Relaxed structures: Cd3ZnS4

In Cd3ZnS4, one Zn atom in 4 was replaced by Li or Al. All runs used one cell of 32 atoms, in which the atoms and the lattice relaxed.

Cd3ZnS4 (P-43m), relaxed in vdW-DF-cx (SIESTA):
{"group": "P-43m", "cell": {"a": 5.767}, "sites": [["Cd", "3c", 0, 0.5, 0.5], ["S", "4e", 0.2379, 0.2379, 0.2379], ["Zn", "1a", 0, 0, 0]]}

Li substituting for Zn in Cd3ZnS4 (P-43m), 1 in 4, relaxed in r2SCAN (VASP):
{"group": "I-43m", "cell": {"a": 11.526}, "sites": [["Cd", "24g", 0.0022, 0.2497, 0.2497], ["Li", "2a", 0, 0, 0], ["S", "8c", 0.1217, 0.1217, 0.1217], ["S", "24g", 0.1175, 0.1175, 0.6185], ["Zn", "6b", 0, 0, 0.5]]}

Li substituting for Zn in Cd3ZnS4 (P-43m), 1 in 4, relaxed in PBE (GPAW):
{"group": "I-43m", "cell": {"a": 11.595}, "sites": [["Cd", "24g", 0.0026, 0.2498, 0.2498], ["Li", "2a", 0, 0, 0], ["S", "8c", 0.1221, 0.1221, 0.1221], ["S", "24g", 0.118, 0.118, 0.6192], ["Zn", "6b", 0, 0, 0.5]]}

Li substituting for Zn in Cd3ZnS4 (P-43m), 1 in 4, relaxed in vdW-DF-cx (SIESTA):
{"group": "I-43m", "cell": {"a": 11.536}, "sites": [["Cd", "24g", 0.0029, 0.2496, 0.2496], ["Li", "2a", 0, 0, 0], ["S", "8c", 0.1209, 0.1209, 0.1209], ["S", "24g", 0.1184, 0.1184, 0.6197], ["Zn", "6b", 0, 0, 0.5]]}

Al substituting for Zn in Cd3ZnS4 (P-43m), 1 in 4, relaxed in r2SCAN (VASP):
{"group": "I-43m", "cell": {"a": 11.565}, "sites": [["Al", "2a", 0, 0, 0], ["Cd", "24g", 0.0023, 0.2509, 0.7491], ["S", "8c", 0.1142, 0.1142, 0.1142], ["S", "24g", 0.1179, 0.3818, 0.3818], ["Zn", "6b", 0, 0, 0.5]]}

Al substituting for Zn in Cd3ZnS4 (P-43m), 1 in 4, relaxed in PBE (GPAW):
{"group": "I-43m", "cell": {"a": 11.634}, "sites": [["Al", "2a", 0, 0, 0], ["Cd", "24g", 0.0027, 0.2509, 0.7491], ["S", "8c", 0.1147, 0.1147, 0.1147], ["S", "24g", 0.1181, 0.3812, 0.3812], ["Zn", "6b", 0, 0, 0.5]]}

Al substituting for Zn in Cd3ZnS4 (P-43m), 1 in 4, relaxed in vdW-DF-cx (SIESTA):
{"group": "I-43m", "cell": {"a": 11.583}, "sites": [["Al", "2a", 0, 0, 0], ["Cd", "24g", 0.0022, 0.2509, 0.7491], ["S", "8c", 0.1156, 0.1156, 0.1156], ["S", "24g", 0.1187, 0.381, 0.381], ["Zn", "6b", 0, 0, 0.5]]}
